Crystal record: NaSbS3 (R3c)

This crystal was derived from NaNbS3 (R3c; itself made from LiNbO3 by substitution) by replacing Nb by Sb.

How was it computed?
PBEsol: plane-wave DFT (GPAW), gave the structure
mBJ: DFT with a model potential (VASP), at the PBEsol geometry
SevenNet-0+D3(BJ): machine-learned potential, relaxed for itself

Computing times, on virtual CPUs of a shared server
Method | k-points | One run
PBEsol (GPAW) | 5×5×5 | 4.1 min on 2 CPUs
mBJ (VASP) | 5×5×5 | not given
SevenNet-0+D3(BJ) | n/a | under 1 s on 1 CPU
One run is the wall time to compute the 10-atom cell from scratch, at fixed geometry with those k-points, plus any analysis of its bands, orbitals and charges, which differs between methods.

A machine-learned potential finds that this structure, once disturbed, distorts and gains at least 111 meV per atom. The formation energy's elemental references include the S8 molecule.

Where are the atoms?
data_NaSbS3
_symmetry_space_group_name_H-M 'R3c'
_symmetry_Int_Tables_number 161
_cell_length_a 6.753
_cell_length_b 6.753
_cell_length_c 17.041
_cell_angle_alpha 90
_cell_angle_beta 90
_cell_angle_gamma 120
loop_
_atom_site_label
_atom_site_fract_x
_atom_site_fract_y
_atom_site_fract_z
Na1 0 0 0.2735
S1 0.0738 0.3653 0.0635
Sb1 0 0 0.0078

Na has 6 S at 2.75 to 2.84 Å; Sb has 6 S at 2.45 to 2.69 Å.

What does the calculation predict?
Property | Method and value
Band gap (eV) | PBEsol gives 0.38, mBJ gives 0.71
Formation energy (eV/atom) | PBEsol gives −0.326, SevenNet-0+D3(BJ) gives −0.426
Volume per atom (Å³) | PBEsol gives 22.43, SevenNet-0+D3(BJ) gives 22.63
Harmonic-mean electron mass (m_e) | PBEsol gives 0.405
Harmonic-mean hole mass (m_e) | PBEsol gives 2.79

In PBEsol the gap is direct; the valence edge is mainly S p; the conduction edge is mainly S p.

What is known of its stability?
At 0 K, SevenNet-0+D3(BJ) finds almost no stiffness against one strain.